Cubic ScIr2Pb from first principles

ScIr2Pb was modelled from ScCo2Sn (Fm-3m) by replacing Sn by Pb, then replacing Co by Ir.

Structure relaxed by r2SCAN in our DFT code. Also run on that structure: r2SCAN+SOC (VASP). Relaxed separately: the hybrid HSE06 (our DFT code) and PBEsol (our DFT code).

Computing times, on virtual CPUs of a shared AMD EPYC server
Method | k-points | One run
r2SCAN (our DFT code) | 11×11×11 | 54 s on 1 CPU
r2SCAN (VASP) | 11×11×11 | not given
PBEsol (our DFT code) | 11×11×11 | 29 s on 1 CPU
r2SCAN+SOC (VASP) | 11×11×11 | not given
rMS-RPBEl (VASP) | 11×11×11 | not given
r2SCAN+rVV10 (VASP) | 11×11×11 | not given
HSE06 (our DFT code) | 9×9×9 | 30 s on 8 CPUs
One run is the wall time to compute the 4-atom cell from scratch, at fixed geometry with those k-points, plus any analysis of its bands, orbitals and charges, which differs between methods.

A machine-learned potential finds that this structure, once disturbed, distorts and gains at least 97 meV per atom. r2SCAN tends to overstate a metal's moments. The Fermi velocity is from interpolated bands, which at times puts it 10 to 20% too low. HSE06 tends to make a metal's bands too wide and its moments too large, so a GGA is often nearer to measurement. The density of states is a broadened average over interpolated bands, and can be 20% or more from the value at the Fermi level itself. The spins were started parallel, and another order may lie lower.

The crystal is cubic, Fm-3m (No. 225), with a = 6.545 Å. Its sites are Sc 4a (0, 0, 0); Ir 8c (1/4, 1/4, 1/4); Pb 4b (0, 0, 1/2).

Property | r2SCAN | HSE06 | PBEsol | r2SCAN+SOC
Formation energy (eV/atom) | −0.344 | −0.454 | −0.242 | n/a
Spin moment per atom (μB) | 0.26 | 0.26 | 0.18 | 0.24
Volume per atom (Å³) | 17.52 | 17.35 | 17.20 | n/a
Density of states at E_F (states/eV per atom) | 0.30 | 0.23 | 0.96 | 0.39
Highest phonon at Γ (cm⁻¹) | 223 | 234 | 223 | n/a
Mean Fermi velocity (10⁵ m/s) | 5.8 | n/a | 2.6 | n/a

It has no band gap in r2SCAN. It has none in HSE06 either. RPA@PBEsol in the program VASP has no result, as its orbitals don't keep the cell's spin state.

At 0 K, r2SCAN finds no imaginary vibration at the zone centre, though PBEsol finds it unstable against strain.